GdCuSb (P63/mmc)

GdCuSb was modelled from GdCuSn (P63mc) by replacing Sn by Sb.

PBE: plane-wave DFT (VASP), gave the structure
PET-OMat-S: machine-learned potential, relaxed for itself
PBEsol: all-electron DFT (Elk), at the PBE geometry

Computing times, on virtual CPUs of a shared server
Method | k-points | One run
PBE (VASP) | 9×9×5 | 4.3 min on 16 CPUs
PET-OMat-S | n/a | under 1 s on 1 CPU
One run is the wall time to compute the 6-atom cell from scratch, at fixed geometry with those k-points, plus any analysis of its bands, orbitals and charges, which differs between methods.

The density of states is a broadened average over interpolated bands, and can be 20% or more from the value at the Fermi level itself. The orbitals' densities at the program's own Fermi level add up to more than the PBE density of states. Two such values in three are over 10% too low, and some by half. PBE: Without U the 4f levels lie too near the Fermi level. PBEsol: The open 4f shell is treated as ordinary bands, which puts it at or too near the Fermi level, so gaps aren't realistic. The spins were started parallel, and another order may lie lower.

data_GdCuSb
_symmetry_space_group_name_H-M 'P63/mmc'
_symmetry_Int_Tables_number 194
_cell_length_a 4.389
_cell_length_b 4.389
_cell_length_c 8.174
_cell_angle_alpha 90
_cell_angle_beta 90
_cell_angle_gamma 120
loop_
_atom_site_label
_atom_site_fract_x
_atom_site_fract_y
_atom_site_fract_z
Cu1 0.6667 0.3333 0.25
Sb1 0.3333 0.6667 0.25
Gd1 0 0 0

At 0 K, PET-OMat-S finds no imaginary vibration in a supercell of 24 atoms.

Property | PBE | PET-OMat-S | PBEsol
Formation energy (eV/atom) | −0.697 | −0.717 | n/a
Spin moment per atom (μB) | 2.47 | n/a | 2.45
Volume per atom (Å³) | 22.73 | 22.66 | n/a
Bulk modulus (GPa) | n/a | 70 | n/a
Density of states at E_F (states/eV per atom) | 1.07 | n/a | 1.32

It has no band gap in PBE, and the states at the Fermi level are mainly Gd f. Local-orbital PBE in the program PySCF disagrees on the density of states at E_F, giving 0.52 states/eV per atom.